Relaxed structures: NbGe

A uniaxial stress strained NbGe along [100]. Positive strain is tensile. The atoms and the rest of the lattice relaxed, so that the only stress is the imposed one.

NbGe (Immm), -1.5% uniaxial strain along [100], relaxed in r2SCAN (VASP):
{"group": "Immm", "cell": {"a": 3.377, "b": 5.212, "c": 7.948}, "sites": [["Ge", "4g", 0, 0.2379, 0], ["Nb", "4i", 0, 0, 0.3032]]}

NbGe (Immm), -1.5% uniaxial strain along [100], relaxed in PBEsol (GPAW):
{"group": "Immm", "cell": {"a": 3.297, "b": 5.222, "c": 7.94}, "sites": [["Ge", "4g", 0, 0.2379, 0], ["Nb", "4i", 0, 0, 0.301]]}

NbGe (Immm), -0.75% uniaxial strain along [100], relaxed in r2SCAN (VASP):
{"group": "Immm", "cell": {"a": 3.402, "b": 5.203, "c": 7.935}, "sites": [["Ge", "4g", 0, 0.2382, 0], ["Nb", "4i", 0, 0, 0.3036]]}

NbGe (Immm), -0.75% uniaxial strain along [100], relaxed in PBEsol (GPAW):
{"group": "Immm", "cell": {"a": 3.322, "b": 5.207, "c": 7.929}, "sites": [["Ge", "4g", 0, 0.2385, 0], ["Nb", "4i", 0, 0, 0.3014]]}

NbGe (Immm), +0.75% uniaxial strain along [100], relaxed in r2SCAN (VASP):
{"group": "Immm", "cell": {"a": 3.454, "b": 5.186, "c": 7.911}, "sites": [["Ge", "4g", 0, 0.239, 0], ["Nb", "4i", 0, 0, 0.3045]]}

NbGe (Immm), +0.75% uniaxial strain along [100], relaxed in PBEsol (GPAW):
{"group": "Immm", "cell": {"a": 3.373, "b": 5.185, "c": 7.904}, "sites": [["Ge", "4g", 0, 0.2394, 0], ["Nb", "4i", 0, 0, 0.3023]]}

NbGe (Immm), +1.5% uniaxial strain along [100], relaxed in r2SCAN (VASP):
{"group": "Immm", "cell": {"a": 3.479, "b": 5.18, "c": 7.898}, "sites": [["Ge", "4g", 0, 0.2393, 0], ["Nb", "4i", 0, 0, 0.3049]]}

NbGe (Immm), +1.5% uniaxial strain along [100], relaxed in PBEsol (GPAW):
{"group": "Immm", "cell": {"a": 3.398, "b": 5.176, "c": 7.891}, "sites": [["Ge", "4g", 0, 0.2398, 0], ["Nb", "4i", 0, 0, 0.3027]]}

NbGe (Immm), +1.5% uniaxial strain along [100], other dimensions held, relaxed in r2SCAN (VASP):
{"group": "Immm", "cell": {"a": 3.479, "b": 5.195, "c": 7.923}, "sites": [["Ge", "4g", 0, 0.2392, 0], ["Nb", "4i", 0, 0, 0.3049]]}

NbGe (Immm), +1.5% uniaxial strain along [100], other dimensions held, relaxed in PBEsol (GPAW):
{"group": "Immm", "cell": {"a": 3.398, "b": 5.195, "c": 7.916}, "sites": [["Ge", "4g", 0, 0.2397, 0], ["Nb", "4i", 0, 0, 0.3027]]}
